Relaxed structures: In3PAs2

In In3PAs2, every In atom was replaced by Al or Ga. Each began in the structure of In3PAs2, and the atoms and the lattice relaxed within its symmetry.

Ga3PAs2 (P3m1), held on the lattice of In3PAs2, relaxed in PBEsol (VASP):
{"group": "P3m1", "cell": {"a": 4.257, "c": 10.435}, "sites": [["As", "1b", "1/3", "2/3", 0.3295], ["As", "1c", "2/3", "1/3", 0.6691], ["Ga", "1a", 0, 0, 0.2433], ["Ga", "1b", "1/3", "2/3", 0.5832], ["Ga", "1c", "2/3", "1/3", 0.9232], ["P", "1a", 0, 0, 0.0017]]}
